Crystal record: LiCrTe2 (P-3m1)

This crystal was derived from CuCrTe2 (P-3m1; itself made from CrTe by substitution) by replacing Cu by Li.

Structure relaxed by PBEsol in the program Quantum ESPRESSO. Relaxed separately: the machine-learned potential PET-OMat-S.

Computing times, on virtual CPUs of a shared Intel Xeon server
Method | k-points | One run
PBEsol (Quantum ESPRESSO) | 11×11×7 | 2 min on 6 CPUs
rSCAN (VASP) | 11×11×7 | not given
HSE03 (VASP) | 6×6×4 | not given
PET-OMat-S | n/a | under 1 s on 1 CPU
One run is the wall time to compute the 4-atom cell from scratch, at fixed geometry with those k-points, plus any analysis of its bands, orbitals and charges, which differs between methods.

The spins were started parallel, and another order may lie lower.

Property | Method and value
Formation energy (eV/atom) | PBEsol gives −0.478, PET-OMat-S gives −0.546
Spin moment per atom (μB) | PBEsol gives 0.75
Volume per atom (Å³) | PBEsol gives 22.20, PET-OMat-S gives 23.32
Bulk modulus (GPa) | PET-OMat-S gives 43

It has no band gap in PBEsol.

The measured lattice constant a is 3.9512 Å at 175 K (Witteveen et al., 2023; one of 2 reports), while PBEsol gives 4.002 Å. The measured lattice constant c is 6.5454 Å at 2 K (Witteveen et al., 2023; one of 2 reports), while PBEsol gives 6.401 Å. The measured volume per atom is 22.28 Å³ at 2 K (Witteveen et al., 2023; one of 2 reports), while PBEsol gives 22.20 Å³. The measured ordered moment of Cr is 3.09 μB at 2 K (Witteveen et al., 2023; the middle of 3 reports; it includes the orbital moment), while PBEsol gives 3.01 μB.

At 0 K, PET-OMat-S finds no imaginary vibration in a supercell of 32 atoms.

The crystal is trigonal (P-3m1). Its primitive cell in extended XYZ format, in Å:
4
Lattice="4.0023 0 0 -2.0012 3.4661 0 0 0 6.4009" pbc="T T T"
Cr 0 0 0
Li 0 0 3.2
Te 2.001 1.155 1.451
Te 0 2.311 4.95